Computed properties of Ru2Ir3Co (Amm2)

The starting structure is that of Ru (P6_3/mmc), with 1/2 of the Ru replaced by Ir and 1/6 of the Ru replaced by Co in one ordered arrangement.

The geometry is from PBEsol (VASP, 450 eV cutoff) under symmetry constraints. Single-point runs followed with rSCAN (VASP). Values from the machine-learned potential SevenNet-0 follow a separate relaxation.

Computing times, on virtual CPUs of a shared Intel Xeon server
Method | k-points | One run
PBEsol (VASP) | 15×10×15 | 3.8 min on 16 CPUs
rSCAN (VASP) | 15×10×15 | 13 min on 16 CPUs
SevenNet-0 | n/a | under 1 s on 1 CPU
One run is the wall time to compute the 6-atom cell from scratch, at fixed geometry with those k-points, plus any analysis of its bands, orbitals and charges, which differs between methods.

The density of states is a broadened average over interpolated bands, and can be 20% or more from the value at the Fermi level itself. The spins were started parallel, and another order may lie lower.

The crystal is orthorhombic, Amm2 (No. 38), with a = 4.258 Å, b = 2.694 Å, c = 13.879 Å. Its sites are Co 2b (1/2, 0, 0.5541); Ru 2a (0, 0, 0.1083), 2b (1/2, 0, 0.8921); Ir 2a (0, 0, 0.4497), 2b (1/2, 0, 0.2191), 2a (0, 0, 0.7767).

At 0 K, SevenNet-0 finds it unstable, with imaginary vibration in a supercell of 48 atoms (down to 72i cm⁻¹).

Formation energy (eV/atom): PBEsol gives 0.015, SevenNet-0 gives 0.041
Spin moment per atom (μB): PBEsol gives 0.14, rSCAN gives 0.34
Volume per atom (Å³): PBEsol gives 13.27, SevenNet-0 gives 13.86
Bulk modulus (GPa): SevenNet-0 gives 303
Density of states at E_F (states/eV per atom): PBEsol gives 1.08, rSCAN gives 0.96

It has no band gap in PBEsol, and the states at the Fermi level are mainly Ir d, Ru d and Co d.